Crystal record: Li2Ca4AgCd (R-3m)

Li2Ca4AgCd was derived from Li2Ca4HgCd (R-3m; itself made from LiCa2Cd by substitution) by replacing Hg by Ag.

Method
The geometry is from PBEsol (GPAW, 550 eV cutoff) under symmetry constraints. Values from the machine-learned potential PET-MAD-S 1.6 and PBE+D3 (VASP) follow a separate relaxation.

Computing times, on virtual CPUs of a shared server
Method | k-points | One run
PBEsol (GPAW) | 9×9×9 | 4.3 min on 8 CPUs
PBE+D3 (VASP) | 9×9×9 | not given
r2SCAN (GPAW) | 9×9×9 | 16 min on 8 CPUs
PET-MAD-S 1.6 | n/a | under 1 s on 1 CPU
One run is the wall time to compute the 8-atom cell from scratch, at fixed geometry with those k-points, plus any analysis of its bands, orbitals and charges, which differs between methods.

The density of states is a broadened average over interpolated bands, and can be 20% or more from the value at the Fermi level itself.

Structure
data_Li2Ca4AgCd
_symmetry_space_group_name_H-M 'R-3m'
_symmetry_Int_Tables_number 166
_cell_length_a 5.343
_cell_length_b 5.343
_cell_length_c 26.094
_cell_angle_alpha 90
_cell_angle_beta 90
_cell_angle_gamma 120
loop_
_atom_site_label
_atom_site_fract_x
_atom_site_fract_y
_atom_site_fract_z
Li1 0 0 0.2536
Ca1 0 0 0.3776
Ca2 0 0 0.1272
Cd1 0 0 0
Ag1 0 0 0.5

Properties
Formation energy (eV/atom): PBEsol gives −0.167, PET-MAD-S 1.6 gives −0.193, PBE+D3 gives −0.238
Volume per atom (Å³): PBEsol gives 26.88, PET-MAD-S 1.6 gives 27.65, PBE+D3 gives 27.70
Bulk modulus (GPa): PET-MAD-S 1.6 gives 27
Density of states at E_F (states/eV per atom): PBEsol gives 0.92, PBE+D3 gives 0.92
Shear modulus (GPa): PET-MAD-S 1.6 gives 17
Highest phonon at Γ (cm⁻¹): PET-MAD-S 1.6 gives 273

It has no band gap in PBEsol.

Stability
At 0 K, local-orbital PBE in the program SIESTA finds no imaginary vibration at the zone centre.